Relaxed structures: Ag3In

In Ag3In, every In atom was replaced by Mg or Pt. Each began in the structure of Ag3In, and the atoms and the lattice relaxed within its symmetry.

Ag3In (Pm-3m), relaxed in PBE (VASP):
{"group": "Pm-3m", "cell": {"a": 4.237}, "sites": [["Ag", "3c", 0, 0.5, 0.5], ["In", "1a", 0, 0, 0]]}

Ag3In (Pm-3m), relaxed in revPBE (Quantum ESPRESSO):
{"group": "Pm-3m", "cell": {"a": 4.291}, "sites": [["Ag", "3c", 0, 0.5, 0.5], ["In", "1a", 0, 0, 0]]}

Ag3In (Pm-3m), relaxed in LAK (VASP):
{"group": "Pm-3m", "cell": {"a": 4.346}, "sites": [["Ag", "3c", 0, 0.5, 0.5], ["In", "1a", 0, 0, 0]]}

Ag3In (Pm-3m), relaxed in AM05 (SIESTA):
{"group": "Pm-3m", "cell": {"a": 4.169}, "sites": [["Ag", "3c", 0, 0.5, 0.5], ["In", "1a", 0, 0, 0]]}

Ag3Mg (Pm-3m), relaxed in revPBE (Quantum ESPRESSO):
{"group": "Pm-3m", "cell": {"a": 4.212}, "sites": [["Ag", "3c", 0, 0.5, 0.5], ["Mg", "1a", 0, 0, 0]]}

Ag3Pt (Pm-3m), relaxed in PBE (VASP):
{"group": "Pm-3m", "cell": {"a": 4.089}, "sites": [["Ag", "3c", 0, 0.5, 0.5], ["Pt", "1a", 0, 0, 0]]}

Ag3Pt (Pm-3m), relaxed in revPBE (Quantum ESPRESSO):
{"group": "Pm-3m", "cell": {"a": 4.128}, "sites": [["Ag", "3c", 0, 0.5, 0.5], ["Pt", "1a", 0, 0, 0]]}

Ag3Pt (Pm-3m), relaxed in LAK (VASP):
{"group": "Pm-3m", "cell": {"a": 4.181}, "sites": [["Ag", "3c", 0, 0.5, 0.5], ["Pt", "1a", 0, 0, 0]]}

Ag3Pt (Pm-3m), held on the lattice of Ag3In, relaxed in PBE (VASP):
{"group": "Pm-3m", "cell": {"a": 4.237}, "sites": [["Ag", "3c", 0, 0.5, 0.5], ["Pt", "1a", 0, 0, 0]]}

Ag3Pt (Pm-3m), held on the lattice of Ag3In, relaxed in revPBE (Quantum ESPRESSO):
{"group": "Pm-3m", "cell": {"a": 4.291}, "sites": [["Ag", "3c", 0, 0.5, 0.5], ["Pt", "1a", 0, 0, 0]]}
